Relaxed structures: HfO2

A uniaxial stress strained HfO2 along [001]. Positive strain is tensile. The atoms and the rest of the lattice relaxed, so that the only stress is the imposed one.

HfO2 (I41/amd), relaxed in BEEF-vdW (VASP):
{"group": "I4_1/amd", "origin": 2, "cell": {"a": 4.014, "c": 10.587}, "sites": [["Hf", "4b", 0, 0.25, 0.375], ["O", "8e", 0, 0.25, 0.1727]]}

HfO2 (I41/amd), -2% uniaxial strain along [001], relaxed in r2SCAN (VASP):
{"group": "I4_1/amd", "origin": 2, "cell": {"a": 4.003, "c": 10.265}, "sites": [["Hf", "4b", 0, 0.25, 0.375], ["O", "8e", 0, 0.25, 0.1701]]}

HfO2 (I41/amd), -2% uniaxial strain along [001], relaxed in PBEsol (VASP):
{"group": "I4_1/amd", "origin": 2, "cell": {"a": 3.997, "c": 10.252}, "sites": [["Hf", "4b", 0, 0.25, 0.375], ["O", "8e", 0, 0.25, 0.1701]]}

HfO2 (I41/amd), -2% uniaxial strain along [001], relaxed in BEEF-vdW (VASP):
{"group": "I4_1/amd", "origin": 2, "cell": {"a": 4.039, "c": 10.375}, "sites": [["Hf", "4b", 0, 0.25, 0.375], ["O", "8e", 0, 0.25, 0.1703]]}

HfO2 (I41/amd), -1% uniaxial strain along [001], relaxed in r2SCAN (VASP):
{"group": "I4_1/amd", "origin": 2, "cell": {"a": 3.991, "c": 10.37}, "sites": [["Hf", "4b", 0, 0.25, 0.375], ["O", "8e", 0, 0.25, 0.1714]]}

HfO2 (I41/amd), -1% uniaxial strain along [001], relaxed in PBEsol (VASP):
{"group": "I4_1/amd", "origin": 2, "cell": {"a": 3.985, "c": 10.357}, "sites": [["Hf", "4b", 0, 0.25, 0.375], ["O", "8e", 0, 0.25, 0.1714]]}

HfO2 (I41/amd), -1% uniaxial strain along [001], relaxed in BEEF-vdW (VASP):
{"group": "I4_1/amd", "origin": 2, "cell": {"a": 4.027, "c": 10.481}, "sites": [["Hf", "4b", 0, 0.25, 0.375], ["O", "8e", 0, 0.25, 0.1715]]}

HfO2 (I41/amd), +1% uniaxial strain along [001], relaxed in r2SCAN (VASP):
{"group": "I4_1/amd", "origin": 2, "cell": {"a": 3.967, "c": 10.579}, "sites": [["Hf", "4b", 0, 0.25, 0.375], ["O", "8e", 0, 0.25, 0.1737]]}

HfO2 (I41/amd), +1% uniaxial strain along [001], relaxed in PBEsol (VASP):
{"group": "I4_1/amd", "origin": 2, "cell": {"a": 3.961, "c": 10.566}, "sites": [["Hf", "4b", 0, 0.25, 0.375], ["O", "8e", 0, 0.25, 0.1739]]}

HfO2 (I41/amd), +1% uniaxial strain along [001], relaxed in BEEF-vdW (VASP):
{"group": "I4_1/amd", "origin": 2, "cell": {"a": 4.002, "c": 10.692}, "sites": [["Hf", "4b", 0, 0.25, 0.375], ["O", "8e", 0, 0.25, 0.1738]]}

HfO2 (I41/amd), +2% uniaxial strain along [001], relaxed in r2SCAN (VASP):
{"group": "I4_1/amd", "origin": 2, "cell": {"a": 3.955, "c": 10.684}, "sites": [["Hf", "4b", 0, 0.25, 0.375], ["O", "8e", 0, 0.25, 0.1748]]}

HfO2 (I41/amd), +2% uniaxial strain along [001], relaxed in PBEsol (VASP):
{"group": "I4_1/amd", "origin": 2, "cell": {"a": 3.948, "c": 10.671}, "sites": [["Hf", "4b", 0, 0.25, 0.375], ["O", "8e", 0, 0.25, 0.175]]}

HfO2 (I41/amd), +2% uniaxial strain along [001], relaxed in BEEF-vdW (VASP):
{"group": "I4_1/amd", "origin": 2, "cell": {"a": 3.99, "c": 10.798}, "sites": [["Hf", "4b", 0, 0.25, 0.375], ["O", "8e", 0, 0.25, 0.1748]]}

HfO2 (I41/amd), +2% uniaxial strain along [001], other dimensions held, relaxed in r2SCAN (VASP):
{"group": "I4_1/amd", "origin": 2, "cell": {"a": 3.979, "c": 10.684}, "sites": [["Hf", "4b", 0, 0.25, 0.375], ["O", "8e", 0, 0.25, 0.1746]]}

HfO2 (I41/amd), +2% uniaxial strain along [001], other dimensions held, relaxed in PBEsol (VASP):
{"group": "I4_1/amd", "origin": 2, "cell": {"a": 3.973, "c": 10.671}, "sites": [["Hf", "4b", 0, 0.25, 0.375], ["O", "8e", 0, 0.25, 0.1748]]}

HfO2 (I41/amd), +2% uniaxial strain along [001], other dimensions held, relaxed in BEEF-vdW (VASP):
{"group": "I4_1/amd", "origin": 2, "cell": {"a": 4.015, "c": 10.798}, "sites": [["Hf", "4b", 0, 0.25, 0.375], ["O", "8e", 0, 0.25, 0.1746]]}
